Relaxed structures: Mg10InAs

One point defect at a time was put into Mg10InAs: As-on-Mg antisite (site 1 of 7); Mg vacancy (site 3 of 7); As-on-Mg antisite (site 3 of 7). The perfect cell has 36 atoms. Its lattice was held, and the atoms relaxed.

Mg10InAs (Amm2), relaxed in PBEsol (VASP):
{"group": "Amm2", "cell": {"a": 10.222, "b": 3.236, "c": 15.812}, "sites": [["As", "2b", 0.5, 0, 0.7763], ["In", "2a", 0, 0, 0.7793], ["Mg", "2a", 0, 0, 0.1123], ["Mg", "2a", 0, 0, 0.4435], ["Mg", "2b", 0.5, 0, 0.1248], ["Mg", "2b", 0.5, 0, 0.4451], ["Mg", "4c", 0.249, 0, 0.6651], ["Mg", "4c", 0.2533, 0, 0.9991], ["Mg", "4c", 0.2638, 0, 0.3284]]}

A neutral As-on-Mg antisite (site 1 of 7) in Mg10InAs (Amm2), 36-atom cell, relaxed in PBEsol (VASP):
36
Lattice="0 -4.8535 -7.906 0 -4.8535 7.906 -10.2218 0 0" pbc="T T T"
Mg -2.67 -4.873 -7.588
Mg -5.152 -4.883 -5.765
Mg -10.143 -4.884 -5.719
Mg -2.561 -3.226 -5.006
Mg -2.535 -6.414 -4.943
Mg -7.444 -4.828 -3.635
As -4.92 -6.36 -3.253
As -4.831 -3.21 -3.312
In -0.085 -3.208 -3.161
In -10.206 -6.434 -3.067
Mg -2.633 -8.035 -2.338
Mg -2.608 -4.808 -2.332
Mg -2.658 -1.596 -2.334
Mg -7.815 -6.516 -1.113
As -7.644 -3.736 -1.04
Mg -5.359 -1.753 -0.807
Mg -5.204 -8.094 -0.671
Mg -5.184 -4.87 -0.688
Mg -0.015 -4.769 -0.454
Mg -0.049 -1.66 -0.475
Mg -0.166 -8.053 -0.401
Mg -2.669 -6.417 0.339
Mg -2.651 -3.201 0.341
Mg -7.652 -1.749 1.331
Mg -7.647 -4.85 1.523
Mg -7.654 -8.052 1.555
Mg -10.205 -6.425 2.202
Mg -5.075 -3.219 2.244
Mg -5.119 -6.442 2.255
Mg -10.22 -3.218 2.273
Mg -2.544 -4.837 2.971
Mg -7.436 -3.213 4.162
Mg -7.444 -6.572 4.404
As -4.889 -4.762 4.725
In -10.177 -4.858 4.853
Mg -7.825 -4.741 6.838

A neutral Mg vacancy (site 3 of 7) in Mg10InAs (Amm2), 36-atom cell, relaxed in PBEsol (VASP):
35
Lattice="0 -4.8535 -7.906 0 -4.8535 7.906 -10.2218 0 0" pbc="T T T"
Mg -5.129 -4.853 -6.051
Mg -0.062 -4.853 -6.142
Mg -7.723 -6.389 -5.378
Mg -7.723 -3.318 -5.378
As -5.034 -6.314 -3.57
As -5.034 -3.393 -3.57
In -10.204 -6.471 -3.477
In -10.204 -3.236 -3.477
Mg -7.527 -4.853 -2.705
Mg -2.623 -4.853 -2.647
Mg -10.213 -8.064 -0.87
Mg -5.136 -8.056 -0.906
Mg -10.218 -4.853 -0.862
Mg -5.136 -1.651 -0.906
Mg -10.213 -1.643 -0.87
Mg -5.099 -4.853 -0.809
Mg -7.63 -6.454 0.002
Mg -2.597 -6.483 0.033
Mg -7.63 -3.253 0.002
Mg -2.597 -3.224 0.033
Mg -10.16 -6.422 1.834
Mg -10.16 -3.285 1.834
Mg -5.243 -6.433 2.075
Mg -5.243 -3.274 2.075
Mg -2.57 -8.08 2.627
Mg -2.57 -4.853 2.628
Mg -2.57 -1.627 2.627
As -5.038 -4.853 4.438
In -0.012 -4.853 4.453
Mg -7.495 -6.428 5.009
Mg -7.495 -3.279 5.009
Mg -2.667 -6.481 5.227
Mg -2.667 -3.226 5.227
Mg -7.656 -4.853 7.773
Mg -2.595 -4.853 7.894

A neutral As-on-Mg antisite (site 3 of 7) in Mg10InAs (Amm2), 36-atom cell, relaxed in PBEsol (VASP):
36
Lattice="0 -4.8535 -7.906 0 -4.8535 7.906 -10.2218 0 0" pbc="T T T"
Mg -2.578 -4.853 -7.897
Mg -0.027 -4.853 -6.125
Mg -5.119 -4.853 -5.975
As -5.176 -6.487 -3.586
As -5.176 -3.22 -3.586
In -10.186 -6.498 -3.496
In -10.186 -3.209 -3.496
Mg -7.531 -4.853 -2.756
Mg -2.641 -4.853 -2.697
Mg -2.663 -8.015 -2.612
Mg -2.663 -1.692 -2.612
Mg -5.107 -4.853 -0.907
Mg -0.024 -4.853 -0.929
Mg -5.152 -8.062 -0.839
Mg -10.199 -8.042 -0.83
Mg -10.199 -1.665 -0.83
Mg -5.152 -1.645 -0.839
Mg -7.645 -6.417 -0.064
Mg -7.645 -3.29 -0.064
Mg -2.62 -6.457 0.065
Mg -2.62 -3.25 0.065
Mg -10.162 -6.392 1.839
Mg -10.162 -3.315 1.839
Mg -5.209 -6.369 2.064
Mg -5.209 -3.338 2.064
As -7.648 -4.853 2.4
Mg -7.701 -8.124 2.503
Mg -7.701 -1.583 2.503
Mg -2.556 -8.071 2.632
Mg -2.556 -1.636 2.632
Mg -2.564 -4.853 2.693
In -0.142 -4.853 4.545
As -4.783 -4.853 4.598
Mg -7.481 -6.375 4.961
Mg -7.481 -3.332 4.961
Mg -7.66 -4.853 7.777
